Relaxed structures from a DFT study of B on Sb's site in GaSb (F-43m)

They can include metastable forms and reference structures, such as a clean host or a free molecule. Learned potentials proposed many of the starting structures, and made any amorphous part.

A periodic cell (BGa27Sb26, charge -2), relaxed in r2SCAN+rVV10:
54
Lattice="9.157 0 -9.157 0 9.157 -9.157 9.157 9.157 0" pbc="T T T"
Ga 15.271 15.284 -18.282
Ga 9.47 9.453 -17.999
Ga 11.939 11.908 -18.043
Sb 13.668 13.671 -16.86
B 10.687 10.731 -16.782
Sb 16.861 16.866 -16.811
Ga 11.902 9.447 -15.575
Ga 9.421 11.909 -15.538
Ga 15.212 12.22 -15.26
Ga 12.209 15.205 -15.264
Ga 9.138 6.132 -15.24
Ga 6.125 9.141 -15.246
Sb 10.712 7.707 -13.806
Sb 13.657 10.627 -13.818
Sb 7.685 10.717 -13.795
Sb 10.61 13.671 -13.808
Sb 16.789 13.71 -13.737
Sb 13.724 16.766 -13.747
Ga 12.212 12.22 -12.266
Ga 9.155 3.064 -12.158
Ga 12.184 6.128 -12.212
Ga 3.071 9.141 -12.183
Ga 9.141 9.141 -12.237
Ga 15.266 9.217 -12.208
Ga 6.106 12.205 -12.209
Ga 15.262 15.247 -12.211
Ga 9.193 15.283 -12.203
Sb 7.643 7.609 -10.675
Sb 13.748 7.645 -10.689
Sb 10.682 10.687 -10.709
Sb 13.733 13.71 -10.688
Sb 7.636 13.754 -10.682
Sb 10.754 4.516 -10.615
Sb 16.87 10.633 -10.6
Sb 4.525 10.718 -10.625
Sb 10.66 16.864 -10.61
Ga 6.152 3.064 -9.162
Ga 3.076 6.131 -9.177
Ga 9.162 6.052 -9.156
Ga 6.086 9.143 -9.175
Ga 12.208 9.168 -9.157
Ga 9.164 12.211 -9.155
Sb 7.698 4.517 -7.567
Sb 10.687 7.616 -7.631
Sb 4.511 7.709 -7.607
Sb 7.613 10.688 -7.632
Sb 13.755 10.689 -7.629
Sb 10.684 13.764 -7.632
Ga 6.102 6.127 -6.133
Ga 9.163 9.167 -6.107
Ga 12.204 12.214 -6.108
Sb 4.578 4.597 -4.58
Sb 7.628 7.644 -4.57
Sb 10.688 10.688 -4.555

A periodic cell (BGa64Sb63, charge -2), relaxed in r2SCAN+rVV10:
128
Lattice="-12.2093 0 12.2093 0 12.2093 12.2093 -12.2093 12.2093 0" pbc="T T T"
Ga -12.217 9.19 3.063
Ga -15.223 12.194 3.062
Sb -10.644 10.759 4.494
Sb -13.657 13.765 4.498
Sb -4.571 4.575 4.577
Sb -7.633 7.635 4.575
Ga -12.211 6.1 6.115
Ga -6.106 6.104 6.104
Ga -9.177 9.193 6.064
Ga -18.308 12.194 6.113
Ga -12.218 12.193 6.061
Ga -15.226 15.237 6.065
Sb -7.631 4.576 7.638
Sb -10.668 7.626 7.629
Sb -4.577 7.633 7.631
Sb -13.73 10.68 7.624
Sb -7.632 10.685 7.619
Sb -16.788 13.742 7.63
Sb -10.688 13.729 7.601
Sb -13.736 16.784 7.619
Ga -15.27 12.197 9.15
Ga -9.168 12.211 9.142
Ga -12.207 15.25 9.142
Ga -12.211 3.049 9.204
Ga -9.179 6.062 9.196
Ga -12.215 9.14 9.152
Ga -6.108 9.162 9.16
Ga -21.358 12.195 9.2
Ga -18.353 15.238 9.194
Ga -15.258 18.312 9.16
Sb -13.726 7.61 10.692
Sb -7.629 7.616 10.683
Sb -16.795 10.68 10.689
Sb -10.683 10.672 10.678
Sb -4.568 10.684 10.685
Sb -13.739 13.729 10.677
Sb -7.631 13.728 10.678
Sb -16.797 16.784 10.682
Sb -10.686 16.785 10.678
Sb -13.733 19.849 10.686
Sb -10.641 4.489 10.765
Sb -19.918 13.767 10.763
Ga -15.219 3.05 12.208
Ga -18.306 6.101 12.208
Ga -12.212 6.051 12.207
Ga -15.266 9.141 12.205
Ga -9.164 9.138 12.214
Ga -21.357 9.192 12.203
Ga -18.356 12.195 12.202
Ga -12.212 12.2 12.206
Ga -6.095 12.212 12.215
Ga -15.274 15.25 12.211
Ga -9.155 15.26 12.206
Ga -18.355 18.268 12.233
Ga -12.204 18.321 12.214
Ga -15.223 21.404 12.234
Ga -24.116 12.503 12.515
Ga -21.658 14.953 12.504
Sb -10.682 7.598 13.736
Sb -13.739 10.672 13.735
Sb -7.627 10.673 13.733
B -22.892 13.744 13.735
Sb -16.814 13.73 13.731
Sb -10.682 13.729 13.736
Sb -4.554 13.728 13.74
Sb -19.922 16.696 13.697
Sb -13.739 16.785 13.731
Sb -7.628 16.784 13.74
Sb -16.787 19.833 13.721
Sb -10.684 19.862 13.734
Sb -13.651 22.968 13.701
Sb -13.654 4.489 13.776
Sb -16.79 7.626 13.75
Sb -19.923 10.759 13.774
Ga -21.672 12.501 14.956
Ga -24.125 14.951 14.968
Ga -15.223 6.061 15.239
Ga -18.355 9.194 15.242
Ga -12.205 9.138 15.256
Ga -15.274 12.211 15.252
Ga -9.153 12.199 15.266
Ga -6.095 15.249 15.259
Ga -18.357 15.261 15.267
Ga -12.213 15.26 15.265
Ga -21.362 18.262 15.266
Ga -15.269 18.312 15.266
Ga -9.165 18.321 15.254
Ga -18.31 21.35 15.266
Sb -19.927 13.693 16.699
Sb -22.93 16.696 16.704
Sb -13.736 7.616 16.788
Sb -16.799 10.685 16.786
Sb -10.685 10.673 16.791
Sb -13.739 13.728 16.79
Sb -7.626 13.727 16.794
Sb -16.795 16.773 16.782
Sb -10.679 16.784 16.791
Sb -19.848 19.822 16.78
Sb -13.726 19.834 16.783
Sb -16.78 22.886 16.783
Ga -15.259 9.162 18.311
Ga -18.358 12.235 18.27
Ga -12.203 12.211 18.325
Ga -9.161 15.249 18.327
Ga -21.361 15.261 18.27
Ga -15.267 15.259 18.321
Ga -24.395 18.268 18.272
Ga -18.315 18.306 18.313
Ga -21.363 21.351 18.319
Ga -15.26 21.354 18.314
Sb -16.79 13.716 19.839
Sb -19.847 16.773 19.831
Sb -22.908 19.833 19.84
Sb -16.786 19.829 19.842
Sb -13.734 10.684 19.852
Sb -10.679 13.727 19.867
Sb -13.726 16.77 19.852
Sb -19.846 22.886 19.851
Ga -15.221 12.233 21.408
Ga -18.309 15.26 21.36
Ga -21.363 18.312 21.358
Ga -15.259 18.302 21.37
Ga -24.395 21.404 21.406
Ga -18.314 21.354 21.369
Sb -16.779 16.77 22.901
Sb -19.846 19.835 22.902
Sb -13.65 13.693 22.979
Sb -22.93 22.969 22.978

A periodic cell (BGa27Sb26, charge -2), relaxed in HSE06:
54
Lattice="9.157 0 -9.157 0 9.157 -9.157 9.157 9.157 0" pbc="T T T"
Ga 15.269 15.28 -18.285
Ga 9.468 9.45 -18.001
Ga 11.939 11.91 -18.041
B 10.688 10.727 -16.783
Sb 13.673 13.677 -16.848
Sb 16.854 16.86 -16.807
Ga 11.905 9.444 -15.572
Ga 9.425 11.91 -15.538
Ga 15.22 12.216 -15.261
Ga 12.209 15.212 -15.264
Ga 9.139 6.126 -15.241
Ga 6.125 9.141 -15.245
Sb 10.707 7.7 -13.801
Sb 13.663 10.638 -13.813
Sb 7.683 10.715 -13.791
Sb 10.622 13.677 -13.803
Sb 16.787 13.714 -13.737
Sb 13.726 16.769 -13.744
Ga 12.211 12.216 -12.259
Ga 9.156 3.063 -12.165
Ga 12.186 6.124 -12.21
Ga 3.072 9.141 -12.184
Ga 9.142 9.141 -12.236
Ga 15.266 9.214 -12.208
Ga 6.107 12.205 -12.208
Ga 15.262 15.246 -12.211
Ga 9.19 15.28 -12.205
Sb 7.639 7.614 -10.68
Sb 13.745 7.647 -10.689
Sb 10.679 10.686 -10.703
Sb 13.734 13.714 -10.689
Sb 7.635 13.756 -10.683
Sb 10.741 4.523 -10.619
Sb 16.863 10.645 -10.607
Sb 4.529 10.714 -10.628
Sb 10.664 16.859 -10.617
Ga 6.146 3.062 -9.161
Ga 3.075 6.126 -9.177
Ga 9.159 6.059 -9.157
Ga 6.087 9.141 -9.173
Ga 12.209 9.166 -9.156
Ga 9.163 12.212 -9.155
Sb 7.694 4.522 -7.577
Sb 10.684 7.623 -7.633
Sb 4.517 7.702 -7.611
Sb 7.619 10.687 -7.636
Sb 13.751 10.688 -7.628
Sb 10.685 13.761 -7.631
Ga 3.05 3.056 -6.106
Ga 6.106 6.124 -6.129
Ga 9.163 9.165 -6.106
Sb 4.579 4.598 -4.58
Sb 7.628 7.647 -4.571
Sb 10.689 10.687 -4.559

A periodic cell (BGa27Sb26, charge -1, net moment 1 μB), relaxed in HSE06:
54
Lattice="9.157 0 -9.157 0 9.157 -9.157 9.157 9.157 0" pbc="T T T"
Ga 15.265 15.286 -18.286
Ga 9.466 9.453 -18.004
Ga 11.933 11.921 -18.037
B 10.689 10.715 -16.783
Sb 13.672 13.668 -16.846
Sb 16.852 16.849 -16.808
Ga 11.907 9.446 -15.569
Ga 9.431 11.92 -15.544
Ga 15.217 12.221 -15.26
Ga 12.209 15.221 -15.265
Ga 9.14 6.13 -15.242
Ga 6.126 9.152 -15.245
Sb 10.708 7.69 -13.798
Sb 13.663 10.626 -13.813
Sb 7.682 10.713 -13.791
Sb 10.624 13.669 -13.804
Sb 16.785 13.707 -13.736
Sb 13.727 16.765 -13.744
Ga 12.213 12.221 -12.26
Ga 9.154 3.068 -12.164
Ga 12.187 6.129 -12.207
Ga 3.072 9.153 -12.184
Ga 9.141 9.152 -12.236
Ga 15.266 9.218 -12.208
Ga 9.19 15.286 -12.208
Ga 15.261 15.253 -12.212
Sb 7.637 7.609 -10.681
Sb 13.744 7.642 -10.688
Sb 10.68 10.681 -10.703
Sb 13.734 13.707 -10.689
Sb 7.636 13.752 -10.682
Sb 10.739 4.514 -10.618
Sb 16.864 10.634 -10.607
Sb 4.529 10.713 -10.629
Sb 10.663 16.849 -10.618
Ga 6.147 3.067 -9.162
Ga 3.075 6.13 -9.176
Ga 9.158 6.068 -9.157
Ga 6.086 9.152 -9.174
Ga 12.208 9.172 -9.156
Ga 9.162 12.218 -9.156
Sb 7.695 4.513 -7.579
Sb 10.684 7.618 -7.633
Sb 4.52 7.691 -7.609
Sb 7.618 10.681 -7.635
Sb 13.751 10.683 -7.628
Sb 10.685 13.752 -7.631
Ga 3.052 3.063 -6.104
Ga 6.109 6.129 -6.128
Ga 9.163 9.172 -6.105
Sb 4.579 4.593 -4.579
Sb 7.629 7.642 -4.571
Sb 10.689 10.682 -4.56
Ga 6.108 3.06 -3.051

A periodic cell (BGa27Sb26, charge -2), relaxed in DD-RSH-CAM:
54
Lattice="9.157 0 -9.157 0 9.157 -9.157 9.157 9.157 0" pbc="T T T"
Ga 15.271 15.284 -18.282
Ga 9.47 9.453 -17.999
Ga 11.939 11.908 -18.043
Sb 13.668 13.671 -16.86
B 10.687 10.731 -16.782
Sb 16.861 16.866 -16.811
Ga 11.902 9.447 -15.575
Ga 9.421 11.909 -15.538
Ga 15.212 12.22 -15.26
Ga 12.209 15.205 -15.264
Ga 9.138 6.132 -15.24
Ga 6.125 9.141 -15.246
Sb 10.712 7.707 -13.806
Sb 13.657 10.627 -13.818
Sb 7.685 10.717 -13.795
Sb 10.61 13.671 -13.808
Sb 16.789 13.71 -13.737
Sb 13.724 16.766 -13.747
Ga 12.212 12.22 -12.266
Ga 9.155 3.064 -12.158
Ga 12.184 6.128 -12.212
Ga 3.071 9.141 -12.183
Ga 9.141 9.141 -12.237
Ga 15.266 9.217 -12.208
Ga 6.106 12.205 -12.209
Ga 15.262 15.247 -12.211
Ga 9.193 15.283 -12.203
Sb 7.643 7.609 -10.675
Sb 13.748 7.645 -10.689
Sb 10.682 10.687 -10.709
Sb 13.733 13.71 -10.688
Sb 7.636 13.754 -10.682
Sb 10.754 4.516 -10.615
Sb 16.87 10.633 -10.6
Sb 4.525 10.718 -10.625
Sb 10.66 16.864 -10.61
Ga 6.152 3.064 -9.162
Ga 3.076 6.131 -9.177
Ga 9.162 6.052 -9.156
Ga 6.086 9.143 -9.175
Ga 12.208 9.168 -9.157
Ga 9.164 12.211 -9.155
Sb 7.698 4.517 -7.567
Sb 10.687 7.616 -7.631
Sb 4.511 7.709 -7.607
Sb 7.613 10.688 -7.632
Sb 13.755 10.689 -7.629
Sb 10.684 13.764 -7.632
Ga 6.102 6.127 -6.133
Ga 9.163 9.167 -6.107
Ga 12.204 12.214 -6.108
Sb 4.578 4.597 -4.58
Sb 7.628 7.644 -4.57
Sb 10.688 10.688 -4.555

A periodic cell (BGa27Sb26, charge -1, net moment 1 μB), relaxed in DD-RSH-CAM:
54
Lattice="9.157 0 -9.157 0 9.157 -9.157 9.157 9.157 0" pbc="T T T"
Ga 15.269 15.291 -18.281
Ga 9.47 9.455 -18.001
Ga 11.935 11.917 -18.039
Sb 13.667 13.663 -16.86
B 10.689 10.722 -16.783
Sb 16.859 16.858 -16.809
Ga 11.904 9.449 -15.572
Ga 9.428 11.917 -15.543
Ga 15.21 12.225 -15.261
Ga 12.208 15.213 -15.265
Ga 9.138 6.135 -15.241
Ga 6.125 9.153 -15.244
Sb 10.712 7.697 -13.804
Sb 13.657 10.617 -13.819
Sb 7.686 10.716 -13.796
Sb 10.611 13.663 -13.809
Sb 16.786 13.701 -13.736
Sb 13.725 16.759 -13.745
Ga 12.212 12.225 -12.268
Ga 9.153 3.071 -12.157
Ga 12.183 6.134 -12.209
Ga 3.074 9.154 -12.183
Ga 9.138 9.152 -12.238
Ga 15.266 9.225 -12.208
Ga 9.194 15.291 -12.204
Ga 15.261 15.253 -12.212
Sb 7.64 7.603 -10.678
Sb 13.748 7.64 -10.688
Sb 10.681 10.681 -10.709
Sb 13.734 13.701 -10.69
Sb 7.635 13.751 -10.681
Sb 10.752 4.508 -10.613
Sb 16.871 10.622 -10.599
Sb 4.526 10.717 -10.624
Sb 10.662 16.856 -10.611
Ga 6.154 3.071 -9.163
Ga 3.076 6.134 -9.177
Ga 9.16 6.061 -9.156
Ga 6.085 9.152 -9.176
Ga 12.207 9.174 -9.157
Ga 9.162 12.219 -9.156
Sb 7.7 4.508 -7.567
Sb 10.686 7.61 -7.631
Sb 4.514 7.699 -7.606
Sb 7.613 10.681 -7.633
Sb 13.756 10.682 -7.63
Sb 10.685 13.755 -7.631
Ga 3.051 3.063 -6.106
Ga 6.106 6.134 -6.131
Ga 9.163 9.173 -6.106
Sb 4.579 4.594 -4.578
Sb 7.629 7.639 -4.568
Sb 10.687 10.682 -4.555
Ga 6.108 3.058 -3.052
